Relaxed structures: AlPbO3

In AlPbO3, every Al atom was replaced by Ga or In. Each began in the structure of AlPbO3, and the atoms and the lattice relaxed within its symmetry.

AlPbO3 (P-31m), relaxed in PBE0-1/3+SOC (our DFT code):
{"group": "P-31m", "cell": {"a": 5.012, "c": 6.614}, "sites": [["Al", "2c", "1/3", "2/3", 0], ["O", "6k", 0, 0.3712, 0.1562], ["Pb", "2e", 0, 0, 0.2851]]}

GaPbO3 (P-31m), relaxed in PBEsol (our DFT code):
{"group": "P-31m", "cell": {"a": 5.218, "c": 6.76}, "sites": [["Ga", "2c", "1/3", "2/3", 0], ["O", "6k", 0, 0.3718, 0.1617], ["Pb", "2e", 0, 0, 0.2806]]}

GaPbO3 (P-31m), relaxed in PBE0-1/3+SOC (our DFT code):
{"group": "P-31m", "cell": {"a": 5.16, "c": 6.652}, "sites": [["Ga", "2c", "1/3", "2/3", 0], ["O", "6k", 0, 0.3649, 0.1622], ["Pb", "2e", 0, 0, 0.2855]]}

GaPbO3 (P-31m), relaxed in LDA (CP2K):
{"group": "P-31m", "cell": {"a": 5.16, "c": 6.544}, "sites": [["Ga", "2c", "1/3", "2/3", 0], ["O", "6k", 0, 0.3689, 0.1666], ["Pb", "2e", 0, 0, 0.2833]]}

InPbO3 (P-31m), relaxed in PBEsol (our DFT code):
{"group": "P-31m", "cell": {"a": 5.591, "c": 6.823}, "sites": [["In", "2c", "1/3", "2/3", 0], ["O", "6k", 0, 0.3512, 0.172], ["Pb", "2e", 0, 0, 0.2816]]}

InPbO3 (P-31m), relaxed in PBE0-1/3+SOC (our DFT code):
{"group": "P-31m", "cell": {"a": 5.53, "c": 6.734}, "sites": [["In", "2c", "1/3", "2/3", 0], ["O", "6k", 0, 0.3445, 0.1716], ["Pb", "2e", 0, 0, 0.2872]]}

InPbO3 (P-31m), relaxed in LDA (CP2K):
{"group": "P-31m", "cell": {"a": 5.531, "c": 6.614}, "sites": [["In", "2c", "1/3", "2/3", 0], ["O", "6k", 0, 0.3482, 0.1769], ["Pb", "2e", 0, 0, 0.2845]]}

GaPbO3 (P-31m), held on the lattice of AlPbO3, relaxed in r2SCAN (our DFT code):
{"group": "P-31m", "cell": {"a": 5.057, "c": 6.738}, "sites": [["Ga", "2c", "1/3", "2/3", 0], ["O", "6k", 0, 0.3732, 0.1653], ["Pb", "2e", 0, 0, 0.2893]]}

GaPbO3 (P-31m), held on the lattice of AlPbO3, relaxed in PBEsol (our DFT code):
{"group": "P-31m", "cell": {"a": 5.075, "c": 6.715}, "sites": [["Ga", "2c", "1/3", "2/3", 0], ["O", "6k", 0, 0.3756, 0.1672], ["Pb", "2e", 0, 0, 0.2879]]}

GaPbO3 (P-31m), held on the lattice of AlPbO3, relaxed in PBE0-1/3+SOC (our DFT code):
{"group": "P-31m", "cell": {"a": 5.013, "c": 6.614}, "sites": [["Ga", "2c", "1/3", "2/3", 0], ["O", "6k", 0, 0.369, 0.167], ["Pb", "2e", 0, 0, 0.292]]}

GaPbO3 (P-31m), held on the lattice of AlPbO3, relaxed in LDA (CP2K):
{"group": "P-31m", "cell": {"a": 5.002, "c": 6.5}, "sites": [["Ga", "2c", "1/3", "2/3", 0], ["O", "6k", 0, 0.3738, 0.173], ["Pb", "2e", 0, 0, 0.2902]]}
